HgTlAs3O6 (R3)

This crystal was derived from CdTlN3O6 (R3) by replacing N by As, then replacing Cd by Hg.

The geometry is from HSE06 (420 eV cutoff) under symmetry constraints. Values from r2SCAN, the machine-learned potential MACE-MPA-0 and r2SCAN+rVV10 follow a separate relaxation.

Computing times, on virtual CPUs of a shared AMD EPYC server
Method | k-points | One run
HSE06 | 4×4×4 | 2.4 min on 2 CPUs
r2SCAN | 4×4×4 | 49 s on 1 CPU
r2SCAN+rVV10 | 4×4×4 | 27 s on 1 CPU
HSE03 | 3×3×3 | 84 s on 1 CPU
MACE-MPA-0 | n/a | under 1 s on 1 CPU
One run is the wall time to compute the 11-atom cell from scratch, at fixed geometry with those k-points, plus any analysis of its bands, orbitals and charges, which differs between methods. Semilocal runs correct the energies, forces and stresses of HSE03 for a coarse k-mesh, and a single run's time leaves them out.

Spin-orbit coupling is left out of the properties listed below, though the crystal holds Hg and Tl.

The crystal is trigonal (R3). Its primitive cell in extended XYZ format, in Å:
11
Lattice="4.9018 2.83 2.6284 -4.9018 2.83 2.6284 0 -5.6601 2.6284" pbc="T T T"
As -1.862 1.822 4.817
As -0.647 -2.523 4.817
As 2.509 0.701 4.817
O 1.384 -1.15 2.339
O 0.304 1.774 2.339
O -1.688 -0.623 2.339
O -1.695 3.153 3.627
O -1.883 -3.045 3.627
O 3.578 -0.109 3.627
Hg 0 0 4.14
Tl 0 0 0.456

Tl has 3 O at 2.60 Å; Hg has 3 As at 2.69 and 3 O at 2.55 Å.

Property | HSE06 | r2SCAN | MACE-MPA-0 | r2SCAN+rVV10
Band gap (eV) | 2.85 | 2.19 | n/a | 2.36
Formation energy (eV/atom) | −0.971 | −1.031 | −1.104 | −1.041
Volume per atom (Å³) | 19.89 | 19.56 | 20.71 | 18.95
Harmonic-mean electron mass (m_e) | n/a | 0.928 | n/a | 0.912
Harmonic-mean hole mass (m_e) | n/a | 1.35 | n/a | 1.37
Highest TO phonon at Γ (cm⁻¹) | 845 | 824 | 728 | n/a

In HSE06 the gap is indirect.

At 0 K, HSE06 finds no imaginary vibration at the zone centre, though MACE-MPA-0 finds almost no stiffness against one strain.